Crystal record: La2YScO6 (R3)

La2YScO6 was derived from Y3ScO6 (R3; itself made from Y2O3 by substitution) by replacing 66.7% of the Y by La in an ordered pattern.

PBE: plane-wave DFT (Quantum ESPRESSO), gave the structure
HSE06: hybrid DFT (VASP), at the PBE geometry
SevenNet-l3i5+D3(BJ): machine-learned potential, relaxed for itself

Computing times, on virtual CPUs of a shared server
Method | k-points | One run
PBE (Quantum ESPRESSO) | 6×6×6 | 4.7 min on 2 CPUs
r2SCAN (VASP) | 6×6×6 | not given
HSE06 (VASP) | 3×3×3 | not given
SevenNet-l3i5+D3(BJ) | n/a | under 1 s on 1 CPU
One run is the wall time to compute the 10-atom cell from scratch, at fixed geometry with those k-points, plus any analysis of its bands, orbitals and charges, which differs between methods.

The crystal is trigonal (R3). Its primitive cell in POSCAR format:
La2YScO6
1.0
2.9551 1.7061 4.9239
-2.9551 1.7061 4.9239
0 -3.4123 4.9239
O Sc La Y
6 1 2 1
Direct
0.4211 0.0116 0.8034
0.2856 0.4998 0.94
0.94 0.2856 0.4998
0.0116 0.8034 0.4211
0.8034 0.4211 0.0116
0.4998 0.94 0.2856
0.1467 0.1467 0.1467
0.8737 0.8737 0.8737
0.3738 0.3738 0.3738
0.6443 0.6443 0.6443

Property | PBE | HSE06 | SevenNet-l3i5+D3(BJ)
Band gap (eV) | 4.40 | 5.99 | n/a
Formation energy (eV/atom) | −3.470 | n/a | −3.562
Volume per atom (Å³) | 14.90 | n/a | 14.59
Bulk modulus (GPa) | n/a | n/a | 122

In PBE the gap is indirect; the valence edge is mainly O p.

At 0 K, SevenNet-l3i5+D3(BJ) finds no imaginary vibration in a supercell of 80 atoms. Its PBE energy of mixing from Y3ScO6 and La3ScO6 in the R3 structure is −39 meV/atom.